Relaxed structures: SnSe2

Films of SnSe2 with (110) faces were cut to different thicknesses. Each has the bulk's composition, and bare surfaces. The in-plane lattice was held at the bulk's, and all atoms relaxed.

The (110) surface of SnSe2 (I-42d), 8.9 Å film, relaxed in PBE:
12
Lattice="6.8708 0.0003 0 -1.0954 6.7829 0 0 0 19.6963" pbc="T T F"
Se 5.506 1.405 5.365
Se 1.86 4.19 6.613
Sn -0.408 2.993 6.821
Se 2.552 0.809 8.68
Sn 2.969 3.343 8.776
Se 5.395 4.218 8.797
Se 5.943 0.827 10.9
Sn 2.422 6.734 10.92
Se 2.004 4.2 11.017
Sn -0.956 6.385 12.876
Se 2.407 0.799 13.083
Se 4.959 4.796 14.331

The (110) surface of SnSe2 (I-42d), 13.4 Å film, relaxed in PBE:
18
Lattice="6.8708 0.0003 0 -1.0954 6.7829 0 0 0 24.1504" pbc="T T F"
Se 5.509 1.407 5.425
Se 1.886 4.198 6.595
Sn -0.38 3.009 6.85
Se 2.518 0.845 8.684
Sn 2.997 3.375 8.766
Se 5.423 4.239 8.825
Sn 2.293 6.736 10.945
Se 5.814 0.827 11.004
Se 1.921 4.193 10.966
Se 2.378 0.827 13.146
Se 5.356 4.194 13.184
Sn 5.729 6.737 13.206
Se 1.987 4.239 15.325
Sn -0.438 3.375 15.384
Se 5.953 0.845 15.466
Sn 3.055 3.009 17.3
Se 5.322 4.198 17.556
Se 2.073 1.407 18.725

The (110) surface of SnSe2 (I-42d), 17.8 Å film, relaxed in PBE:
24
Lattice="6.8708 0.0003 0 -1.0954 6.7829 0 0 0 28.6046" pbc="T T F"
Se 5.51 1.411 5.428
Se 1.887 4.204 6.591
Sn -0.381 3.017 6.849
Se 2.524 0.857 8.693
Sn 2.999 3.389 8.765
Se 5.423 4.256 8.819
Sn 2.313 6.75 10.95
Se 5.843 0.816 10.98
Se 1.919 4.21 10.963
Se 2.405 0.831 13.16
Se 5.325 4.209 13.187
Sn 5.755 6.749 13.192
Se 5.873 0.817 15.418
Sn 6.303 3.358 15.412
Se 1.858 4.222 15.445
Se 2.467 0.819 17.642
Se 5.295 4.207 17.625
Sn 2.86 3.359 17.655
Se 5.971 0.865 19.785
Sn 2.451 6.78 19.839
Se 1.976 4.249 19.911
Sn -0.928 6.409 21.755
Se 2.435 0.812 22.013
Se 4.962 4.803 23.176

The (110) surface of SnSe2 (I-42d), 22.3 Å film, relaxed in PBE:
30
Lattice="6.8708 0.0003 0 -1.0954 6.7829 0 0 0 33.0588" pbc="T T F"
Se 5.515 1.412 5.428
Se 1.89 4.208 6.591
Sn -0.377 3.019 6.849
Se 2.526 0.862 8.692
Sn 3.001 3.393 8.765
Se 5.426 4.26 8.817
Sn 2.313 6.755 10.949
Se 5.843 0.822 10.978
Se 1.923 4.214 10.963
Se 2.406 0.841 13.157
Se 5.326 4.22 13.196
Sn 5.755 6.76 13.192
Se 5.869 0.832 15.414
Sn 6.316 3.37 15.417
Se 1.881 4.21 15.421
Se 2.433 0.832 17.645
Sn 2.881 3.37 17.642
Se 5.316 4.21 17.637
Se 5.841 0.841 19.902
Se 1.891 4.22 19.862
Sn 2.32 6.76 19.867
Se 2.407 0.822 22.081
Se 5.359 4.215 22.095
Sn 5.748 6.755 22.11
Se 1.991 4.26 24.241
Sn -0.434 3.393 24.294
Se 5.962 0.862 24.367
Sn 3.058 3.02 26.21
Se 5.325 4.208 26.467
Se 2.08 1.412 27.631
